Computed properties of Pd2Bi (Cmc21)

Pd2Bi was derived from Pd2Sb (Cmc21) by replacing Sb by Bi.

How was it computed?
Structure relaxed by r2SCAN in a DFT program. Relaxed separately: the hybrid HSE06, PBEsol and r2SCAN+SOC.

Computing times, on virtual CPUs of a shared Intel Xeon server
Method | k-points | One run
r2SCAN | 9×4×9 | 2.5 min on 4 CPUs
PBEsol | 9×4×9 | 3.6 min on 1 CPU
r2SCAN+SOC | 9×4×9 | 2.6 min on 8 CPUs
HSE06 | 9×4×9 | 2.4 min on 16 CPUs
HSEsol | 9×4×9 | 1.8 min on 16 CPUs
One run is the wall time to compute the 12-atom cell from scratch, at fixed geometry with those k-points, plus any analysis of its bands, orbitals and charges, which differs between methods.

HSE06 tends to make a metal's bands too wide and its moments too large, so a GGA is often nearer to measurement. The density of states is a broadened average over interpolated bands, and can be 20% or more from the value at the Fermi level itself.

Where are the atoms?
data_Pd2Bi
_symmetry_space_group_name_H-M 'Cmc21'
_symmetry_Int_Tables_number 36
_cell_length_a 3.513
_cell_length_b 18.214
_cell_length_c 7.141
_cell_angle_alpha 90
_cell_angle_beta 90
_cell_angle_gamma 90
loop_
_atom_site_label
_atom_site_fract_x
_atom_site_fract_y
_atom_site_fract_z
Pd1 0 0.0436 0.0057
Pd2 0 0.1746 0.6042
Pd3 0 0.3319 0.4475
Pd4 0 0.5875 0.3183
Bi1 0 0.2065 0.2248
Bi2 0 0.4443 0.1903

What does the calculation predict?
Property | Method and value
Formation energy (eV/atom) | r2SCAN gives −0.225, HSE06 gives −0.439, PBEsol gives −0.229, r2SCAN+SOC gives −0.165
Volume per atom (Å³) | r2SCAN gives 19.04, HSE06 gives 18.78, PBEsol gives 18.49, r2SCAN+SOC gives 19.06
Bulk modulus (GPa) | r2SCAN gives 116, PBEsol gives 127
Density of states within 0.4 eV of E_F (states/eV per atom) | r2SCAN gives 0.35, HSE06 gives 0.27, PBEsol gives 0.36, r2SCAN+SOC gives 0.35
Shear modulus (GPa) | r2SCAN gives 27, PBEsol gives 30
Debye temperature from elasticity (K) | r2SCAN gives 186, PBEsol gives 197
Highest phonon at Γ (cm⁻¹) | PBEsol gives 174

It has no band gap in r2SCAN. It has none in HSE06 or HSEsol either.

What is known of its stability?
At 0 K, PBEsol finds no imaginary vibration at the zone centre, though the machine-learned potential MACE-MPA-0 finds a vibration that is very soft or unstable.